Tetragonal NbRh2Al3 from first principles

The starting structure is a calculated one from the Alexandria database (agm005790264).

The geometry is from r2SCAN (our DFT code, 500 eV cutoff) under symmetry constraints. Values from PBEsol (our DFT code) and the machine-learned potential PET-OMat-S follow a separate relaxation.

Computing times, on virtual CPUs of a shared AMD EPYC server
Method | k-points | One run
r2SCAN (our DFT code) | 13×13×4 | 35 s on 1 CPU
r2SCAN (VASP) | 13×13×4 | not given
PBEsol (our DFT code) | 13×13×4 | 23 s on 1 CPU
MS-PBEl (VASP) | 13×13×4 | not given
r2SCAN+SOC (our DFT code) | 13×13×4 | 56 s on 1 CPU
HSE06 (our DFT code) | 12×12×4 | 31 s on 6 CPUs
HSEsol+SOC (our DFT code) | 12×12×4 | 96 s on 16 CPUs
PET-OMat-S | n/a | under 1 s on 1 CPU
PBEsol+DMFT (w2dynamics) | 12×12×4 | not given
One run is the wall time to compute the 6-atom cell from scratch, at fixed geometry with those k-points, plus any analysis of its bands, orbitals and charges, which differs between methods. DMFT's k-points and times are for primitive cells, which can have fewer atoms, and one run covers its bands and all the iterations of its loop.

The density of states is a broadened average over interpolated bands, and can be 20% or more from the value at the Fermi level itself.

Property | Method and value
Formation energy (eV/atom) | r2SCAN gives −0.895, PBEsol gives −0.819, PET-OMat-S gives −0.814
Volume per atom (Å³) | r2SCAN gives 14.36, PBEsol gives 14.21, PET-OMat-S gives 14.65
Bulk modulus (GPa) | PBEsol gives 186, PET-OMat-S gives 167
Density of states at E_F (states/eV per atom) | r2SCAN gives 0.36, PBEsol gives 0.38
Shear modulus (GPa) | PBEsol gives 93, PET-OMat-S gives 86
Debye temperature from elasticity (K) | PBEsol gives 486, PET-OMat-S gives 469
Highest phonon at Γ (cm⁻¹) | PBEsol gives 397, PET-OMat-S gives 373

It has no band gap in r2SCAN, and the states at the Fermi level are mainly Rh d and Nb d. It has none in HSE06 or HSEsol+SOC either. Dynamical mean-field theory (PBEsol+DMFT in w2dynamics; U = 3 eV and J = 0.48 eV on Nb d; U = 4.5 eV and J = 0.67 eV on Rh d) describes the paramagnet at 600 K. Such results depend on U and J. The paramagnet is a Fermi liquid. It has a mass enhancement of 1.1 and no large unscreened d moment.

At 0 K, PBEsol finds no imaginary vibration at the zone centre.

The crystal is tetragonal (P4/mmm). Its primitive cell in POSCAR format:
NbRh2Al3
1.0
2.9488 0 0
0 2.9488 0
0 0 9.905
Al Nb Rh
3 1 2
Direct
0.5 0.5 0.5
0.5 0.5 0.1973
0.5 0.5 0.8027
0 0 0
0 0 0.3473
0 0 0.6527